Relaxed structures: Ba3NP

In Ba3NP, every P atom was replaced by As, Sb or Bi. Each began in the structure of Ba3NP, and the atoms and the lattice relaxed within its symmetry.

Ba3NAs (Pm-3m), unstable to distortion according to a learned potential, relaxed in PBEsol (VASP):
{"group": "Pm-3m", "cell": {"a": 5.397}, "sites": [["As", "1a", 0, 0, 0], ["Ba", "3c", 0, 0.5, 0.5], ["N", "1b", 0.5, 0.5, 0.5]]}

Ba3NSb (Pm-3m), relaxed in PBEsol (VASP):
{"group": "Pm-3m", "cell": {"a": 5.48}, "sites": [["Ba", "3c", 0, 0.5, 0.5], ["N", "1b", 0.5, 0.5, 0.5], ["Sb", "1a", 0, 0, 0]]}

Ba3NBi (Pm-3m), relaxed in PBEsol (VASP):
{"group": "Pm-3m", "cell": {"a": 5.514}, "sites": [["Ba", "3c", 0, 0.5, 0.5], ["Bi", "1a", 0, 0, 0], ["N", "1b", 0.5, 0.5, 0.5]]}

Ba3NAs (Pm-3m), held on the lattice of Ba3NP, relaxed in PBEsol (VASP):
{"group": "Pm-3m", "cell": {"a": 5.363}, "sites": [["As", "1a", 0, 0, 0], ["Ba", "3c", 0, 0.5, 0.5], ["N", "1b", 0.5, 0.5, 0.5]]}
